Sr3AsClBr2 (P4/mmm)

The starting structure is a calculated one from the Open Quantum Materials Database.

How was it computed?
Structure relaxed by HSE06 in the program VASP. Relaxed separately: r2SCAN (VASP) and the machine-learned potential MACE-MPA-0.

Computing times, on virtual CPUs of a shared Intel Xeon server
Method | k-points | One run
HSE06 (VASP) | 3×3×3 | 4.9 min on 2 CPUs
r2SCAN (VASP) | 4×4×4 | 2.4 min on 1 CPU
TASK (VASP) | 4×4×4 | 2.1 min on 1 CPU
LAK (VASP) | 4×4×4 | 4.4 min on 1 CPU
LC-ωPBE (VASP) | 2×2×2 | 78 s on 2 CPUs
MACE-MPA-0 | n/a | under 1 s on 1 CPU
One run is the wall time to compute the 7-atom cell from scratch, at fixed geometry with those k-points, plus any analysis of its bands, orbitals and charges, which differs between methods. Semilocal runs correct the energies, forces and stresses of HSE06 (VASP) for a coarse k-mesh, and a single run's time leaves them out.

The formation energy's elemental references include the Br2 molecule. The HSE06 k-mesh is coarse, which can put its gap about 0.05 eV off.

Where are the atoms?
data_Sr3AsClBr2
_symmetry_space_group_name_H-M 'P4/mmm'
_symmetry_Int_Tables_number 123
_cell_length_a 6.175
_cell_length_b 6.175
_cell_length_c 6.283
_cell_angle_alpha 90
_cell_angle_beta 90
_cell_angle_gamma 90
loop_
_atom_site_label
_atom_site_fract_x
_atom_site_fract_y
_atom_site_fract_z
Cl1 0.5 0.5 0.5
As1 0 0 0.5
Br1 0 0.5 0
Sr1 0 0 0
Sr2 0 0.5 0.5

What is known of its stability?
At 0 K, PBEsol in the program ABINIT finds it unstable, with imaginary vibration at the zone centre (down to 65i cm⁻¹), though PBEsol in the program VASP finds no imaginary vibration at the zone centre.

What does the calculation predict?
Property | HSE06 | r2SCAN | MACE-MPA-0
Band gap (eV) | 2.32 | 1.86 | n/a
Formation energy (eV/atom) | −2.093 | −2.240 | −1.994
Volume per atom (Å³) | 34.23 | 34.09 | 34.82
Bulk modulus (GPa) | n/a | n/a | 30
Harmonic-mean electron mass (m_e) | 0.405 | 0.407 | n/a
Harmonic-mean hole mass (m_e) | 0.41 | 0.42 | n/a

In HSE06 the gap is direct; the valence edge is mainly As p; the conduction edge is mainly Sr d. LC-ωPBE typically makes a semiconductor's gap 4.5 eV too wide. The hybrid LC-ωPBE in the program VASP disagrees on the band gap, giving 7.10 eV.